Relaxed structures: In2GaAlO6

Shear strain was applied to In2GaAlO6 between [1-100] and [0001]. The strain is the decrease of the right angle between them, in hundredths of a radian. Only the atoms relaxed in the strained cells.

In2GaAlO6 (R3), +0.75% shear strain between [1-100] and [0001], relaxed in PBE (VASP):
10
Lattice="3.0212 -4.5867 0 -1.5365 -4.6038 2.6314 -1.5365 -4.6038 -2.6314" pbc="T T T"
O -0.286 -8.01 -1.639
O 1.688 -5.662 -1.104
O -1.831 -5.673 -0.926
In -0.045 -11.96 0
Al -0.032 -8.953 0
In -0.019 -5.023 0
Ga -0.004 -2.006 0.001
O 1.51 -8.005 0.598
O -1.32 -8.015 1.039
O 0.079 -5.664 2.032

In2GaAlO6 (R3), +1.5% shear strain between [1-100] and [0001], relaxed in PBE (VASP):
10
Lattice="3.0039 -4.5753 0 -1.5537 -4.6095 2.6314 -1.5537 -4.6095 -2.6314" pbc="T T T"
O -0.316 -8.011 -1.641
O 1.667 -5.658 -1.105
O -1.852 -5.68 -0.925
In -0.09 -11.96 -0.001
Al -0.063 -8.952 -0.001
In -0.039 -5.023 0
Ga -0.007 -2.005 0.001
O 1.476 -8 0.598
O -1.35 -8.02 1.041
O 0.057 -5.661 2.033

In2GaAlO6 (R3), +2.25% shear strain between [1-100] and [0001], relaxed in PBE (VASP) (doubtful):
10
Lattice="2.9867 -4.5639 0 -1.571 -4.6152 2.6314 -1.571 -4.6152 -2.6314" pbc="T T T"
O -0.347 -8.012 -1.644
O 1.646 -5.654 -1.105
O -1.873 -5.687 -0.923
In -0.135 -11.961 -0.001
Al -0.095 -8.952 -0.001
In -0.058 -5.023 0
Ga -0.011 -2.004 0.001
O 1.442 -7.994 0.599
O -1.38 -8.026 1.042
O 0.034 -5.659 2.033
